Tetragonal LiFe2B2 from first principles

LiFe2B2 was derived from MgCo2B2 (I4/mmm) by replacing Co by Fe, then replacing Mg by Li.

Method
The geometry is from PBEsol (VASP, 520 eV cutoff) under symmetry constraints. Values from the machine-learned potential SevenNet-l3i5 follow a separate relaxation.

Computing times, on virtual CPUs of a shared AMD EPYC server
Method | k-points | One run
PBEsol (VASP) | 10×10×4 | not given
r2SCAN (our DFT code) | 10×10×4 | 27 s on 1 CPU
HSE06 (our DFT code) | 10×10×4 | 35 s on 8 CPUs
HISS (our DFT code) | 10×10×4 | 40 s on 8 CPUs
SevenNet-l3i5 | n/a | under 1 s on 1 CPU
PBEsol+DMFT (w2dynamics) | 18×18×18 | not given
One run is the wall time to compute the 10-atom cell from scratch, at fixed geometry with those k-points, plus any analysis of its bands, orbitals and charges, which differs between methods. DMFT's k-points and times are for primitive cells, which can have fewer atoms, and one run covers its bands and all the iterations of its loop.

The anisotropy is the energy with the spins across an axis, as a mean over such directions, less that with them along it. Here that axis is the magnetic structure's main axis of symmetry. It is the spin-orbit part alone, with no dipolar or shape energy, for a perfectly ordered crystal at 0 K, from the magnetic force theorem on a finer k-mesh than the one listed (in the first method, 19×19×8). In tests on 17 metals, PBEsol gave the measured sign for 16, but came within a factor of two for only 10. Bulk LiFe2B2 was computed with one antiparallel order, which can lower its symmetry. At its relaxed geometry under PBEsol, the parallel order ends about 45 meV per magnetic atom higher, and no other order was tried.

Properties
Method | Formation energy (eV/atom) | Volume per atom (Å³) | Magnetocrystalline anisotropy (positive for an easy axis), in meV/atom | Magnetocrystalline anisotropy per volume (positive for an easy axis), in MJ/m³
PBEsol | −0.098 | 9.35 | 0.088 | 1.51
SevenNet-l3i5 | −0.140 | 9.47 | n/a | n/a

It has no band gap in PBEsol, and the states at the Fermi level are mainly Fe d. It has none in HSE06 or HISS either. Dynamical mean-field theory (PBEsol+DMFT in w2dynamics; U = 6.6 eV and J = 0.82 eV on Fe d) describes the paramagnet at 600 K. Such results depend on U and J. The paramagnet is a metal whose quasiparticles are damped, so its mass enhancement is rough. It has a mass enhancement of 2.2 and unscreened d moments of up to 0.8 μB.

Stability
At 0 K, PBEsol finds almost no stiffness against one strain, though PBEsol in our DFT code finds no imaginary vibration at the zone centre.

Structure
The crystal is tetragonal (I4/mmm). Its 10-atom cell in extended XYZ format, in Å:
10
Lattice="0 -3.3311 0 -3.3311 0 0 0 0 -8.4237" pbc="T T T"
B -1.666 -1.666 -0.87
B 0 0 -3.342
B 0 0 -5.082
B -1.666 -1.666 -7.553
Li 0 0 0
Li -1.666 -1.666 -4.212
Fe -1.666 0 -2.106
Fe 0 -1.666 -2.106
Fe 0 -1.666 -6.318
Fe -1.666 0 -6.318